Relaxed structures: CsClF2

Films of CsClF2 were cut with (001) or (010) faces. Each has the bulk's composition, and bare surfaces. Indices refer to the conventional cell of the ordered crystal (Pnnm). The in-plane lattice was held at the bulk's, and all atoms relaxed.

CsClF2 (Pnnm), relaxed in HSE06:
{"group": "Pnnm", "cell": {"a": 5.968, "b": 7.653, "c": 4.915}, "sites": [["Cl", "2c", 0, 0.5, 0], ["Cs", "2a", 0, 0, 0], ["F", "4g", 0.2475, 0.3559, 0]]}

The (001) surface of CsClF2 (Pnnm), 9.7 Å film, relaxed in HSE06:
16
Lattice="5.9259 0 0 0 7.697 0 0 0 20.3088" pbc="T T F"
Cl 2.963 0 6.484
F 4.303 1.266 6.501
F 1.623 6.43 6.501
Cs 2.963 3.848 6.727
Cs 0 0 8.727
F 1.467 2.734 9.036
Cl 0 3.848 9.038
F 4.459 4.963 9.036
Cl 2.963 0 11.271
F 4.43 1.114 11.273
F 1.496 6.583 11.273
Cs 2.963 3.848 11.582
Cs 0 0 13.582
F 1.34 2.582 13.808
Cl 0 3.848 13.825
F 4.586 5.115 13.808

The (001) surface of CsClF2 (Pnnm), 9.7 Å film, relaxed in PBEsol:
16
Lattice="5.6293 0 0 0 7.6278 0 0 0 20.3088" pbc="T T F"
Cl 2.815 0 6.496
F 4.162 1.29 6.51
F 1.467 6.338 6.51
Cs 2.815 3.814 6.752
Cs 0 0 8.745
F 1.454 2.649 9.053
Cl 0 3.814 9.054
F 4.176 4.979 9.053
Cl 2.815 0 11.255
F 4.268 1.165 11.256
F 1.361 6.463 11.256
Cs 2.815 3.814 11.564
Cs 0 0 13.557
F 1.347 2.524 13.799
Cl 0 3.814 13.813
F 4.282 5.104 13.799

The (001) surface of CsClF2 (Pnnm), 9.7 Å film, relaxed in r2SCAN:
16
Lattice="5.5438 0 0 0 7.6392 0 0 0 20.3088" pbc="T T F"
Cl 2.772 0 6.411
F 4.148 1.268 6.427
F 1.395 6.371 6.427
Cs 2.772 3.82 6.619
Cs 0 0 8.756
F 1.468 2.663 9.004
Cl 0 3.82 9.008
F 4.076 4.977 9.004
Cl 2.772 0 11.301
F 4.24 1.157 11.305
F 1.304 6.482 11.305
Cs 2.772 3.82 11.553
Cs 0 0 13.69
F 1.377 2.551 13.882
Cl 0 3.82 13.898
F 4.167 5.088 13.882

The (001) surface of CsClF2 (Pnnm), 9.7 Å film, relaxed in r2SCAN+D3(BJ)-ATM:
16
Lattice="5.4008 0 0 0 7.6176 0 0 0 20.3088" pbc="T T F"
Cl 2.7 0 6.378
F 4.08 1.265 6.394
F 1.321 6.353 6.394
Cs 2.7 3.809 6.568
Cs 0 0 8.763
F 1.463 2.647 8.985
Cl 0 3.809 8.99
F 3.938 4.971 8.985
Cl 2.7 0 11.319
F 4.163 1.162 11.324
F 1.238 6.456 11.324
Cs 2.7 3.809 11.545
Cs 0 0 13.741
F 1.38 2.544 13.915
Cl 0 3.809 13.931
F 4.021 5.074 13.915

The (010) surface of CsClF2 (Pnnm), 7.6 Å film, relaxed in HSE06:
8
Lattice="4.9069 0 0 0 5.9259 0 0 0 19.1526" pbc="T T F"
F 2.453 4.484 6.606
Cl 2.453 2.999 7.623
Cs 0 5.874 7.786
F 2.453 1.459 8.716
F 0 4.422 10.436
Cs 2.453 2.911 11.367
Cl 0 0.036 11.53
F 0 1.521 12.547

The (010) surface of CsClF2 (Pnnm), 7.6 Å film, relaxed in PBEsol:
8
Lattice="4.8724 0 0 0 5.6293 0 0 0 19.1526" pbc="T T F"
F 2.436 4.306 6.574
Cl 2.436 2.839 7.669
Cs 0 5.596 7.763
F 2.436 1.332 8.821
F 0 4.146 10.331
Cs 2.436 2.782 11.389
Cl 0 0.025 11.483
F 0 1.491 12.578

The (010) surface of CsClF2 (Pnnm), 7.6 Å film, relaxed in r2SCAN:
8
Lattice="4.984 0 0 0 5.5438 0 0 0 19.1526" pbc="T T F"
F 2.492 4.247 6.575
Cs 0 0.002 7.741
Cl 2.492 2.789 7.683
F 2.492 1.278 8.849
F 0 4.05 10.303
Cs 2.492 2.774 11.412
Cl 0 0.017 11.47
F 0 1.475 12.577

The (010) surface of CsClF2 (Pnnm), 7.6 Å film, relaxed in r2SCAN+D3(BJ)-ATM:
8
Lattice="5.0045 0 0 0 5.4008 0 0 0 19.1526" pbc="T T F"
F 2.502 4.149 6.561
Cs 0 0.021 7.727
Cl 2.502 2.712 7.696
F 2.502 1.22 8.883
F 0 3.92 10.27
Cs 2.502 2.721 11.426
Cl 0 0.012 11.457
F 0 1.448 12.591
